Relaxed structures: Si3CGe2

Biaxial strain was applied to Si3CGe2 in the (010) plane. Positive strain is tensile. Indices refer to the conventional cell of the ordered crystal (Cm). The atoms and the rest of the lattice relaxed, so that the only stress is the imposed one.

Si3CGe2 (Cm), relaxed in PBEsol (GPAW):
{"group": "Cm", "cell": {"a": 15.861, "b": 3.623, "c": 7.361, "beta": 103.94}, "sites": [["C", "2a", 0.0794, 0.5, 0.5188], ["C", "2a", 0.4223, 0.5, 0.2294], ["Ge", "2a", 0.0773, 0.5, 0.0408], ["Ge", "2a", 0.2488, 0, 0.8777], ["Ge", "2a", 0.2504, 0, 0.3707], ["Ge", "2a", 0.4288, 0.5, 0.7098], ["Si", "2a", 0.0107, 0, 0.4747], ["Si", "2a", 0.1488, 0.5, 0.7848], ["Si", "2a", 0.1577, 0.5, 0.3526], ["Si", "2a", 0.3361, 0, 0.666], ["Si", "2a", 0.3543, 0, 0.1886], ["Si", "2a", 0.4855, 0.5, 0.0362]]}

Si3CGe2 (Cm), -1% biaxial strain in the (010) plane, relaxed in PBEsol (GPAW):
{"group": "Cm", "cell": {"a": 15.703, "b": 3.654, "c": 7.287, "beta": 103.94}, "sites": [["C", "2a", 0.079, 0.5, 0.5184], ["C", "2a", 0.4216, 0.5, 0.23], ["Ge", "2a", 0.0764, 0.5, 0.0394], ["Ge", "2a", 0.2485, 0, 0.8785], ["Ge", "2a", 0.2497, 0, 0.3693], ["Ge", "2a", 0.4285, 0.5, 0.7091], ["Si", "2a", 0.0113, 0, 0.4748], ["Si", "2a", 0.1492, 0.5, 0.7844], ["Si", "2a", 0.1581, 0.5, 0.3528], ["Si", "2a", 0.3368, 0, 0.6666], ["Si", "2a", 0.3552, 0, 0.1891], ["Si", "2a", 0.4858, 0.5, 0.0375]]}

Si3CGe2 (Cm), +1% biaxial strain in the (010) plane, relaxed in PBEsol (GPAW):
{"group": "Cm", "cell": {"a": 16.02, "b": 3.591, "c": 7.434, "beta": 103.94}, "sites": [["C", "2a", 0.0772, 0, 0.7712], ["C", "2a", 0.4204, 0, 0.4811], ["Ge", "2a", 0.0709, 0, 0.2898], ["Ge", "2a", 0.249, 0.5, 0.6279], ["Ge", "2a", 0.2509, 0.5, 0.1229], ["Ge", "2a", 0.4218, 0, 0.9579], ["Si", "2a", 0.0148, 0, 0.9649], ["Si", "2a", 0.1463, 0.5, 0.8119], ["Si", "2a", 0.1645, 0.5, 0.3343], ["Si", "2a", 0.3428, 0, 0.6474], ["Si", "2a", 0.3516, 0, 0.215], ["Si", "2a", 0.4897, 0.5, 0.5256]]}

Si3CGe2 (Cm), +2% biaxial strain in the (010) plane, relaxed in PBEsol (GPAW):
{"group": "Cm", "cell": {"a": 16.178, "b": 3.561, "c": 7.508, "beta": 103.94}, "sites": [["C", "2a", 0.0769, 0, 0.7721], ["C", "2a", 0.4203, 0, 0.4815], ["Ge", "2a", 0.0704, 0, 0.2893], ["Ge", "2a", 0.2484, 0.5, 0.6264], ["Ge", "2a", 0.2508, 0.5, 0.1235], ["Ge", "2a", 0.4209, 0, 0.9566], ["Si", "2a", 0.015, 0, 0.9655], ["Si", "2a", 0.1468, 0.5, 0.8123], ["Si", "2a", 0.165, 0.5, 0.334], ["Si", "2a", 0.3432, 0, 0.6472], ["Si", "2a", 0.3522, 0, 0.2152], ["Si", "2a", 0.49, 0.5, 0.5263]]}

Si3CGe2 (Cm), +2% biaxial strain in the (010) plane, other dimensions held, relaxed in PBEsol (GPAW):
{"group": "Cm", "cell": {"a": 16.178, "b": 3.623, "c": 7.508, "beta": 103.94}, "sites": [["C", "2a", 0.08, 0.5, 0.5195], ["C", "2a", 0.4234, 0.5, 0.2282], ["Ge", "2a", 0.078, 0.5, 0.0431], ["Ge", "2a", 0.249, 0, 0.8754], ["Ge", "2a", 0.2509, 0, 0.3727], ["Ge", "2a", 0.4284, 0.5, 0.7105], ["Si", "2a", 0.0101, 0, 0.4745], ["Si", "2a", 0.1486, 0.5, 0.7856], ["Si", "2a", 0.1572, 0.5, 0.3529], ["Si", "2a", 0.3354, 0, 0.6651], ["Si", "2a", 0.3535, 0, 0.1877], ["Si", "2a", 0.4855, 0.5, 0.0349]]}
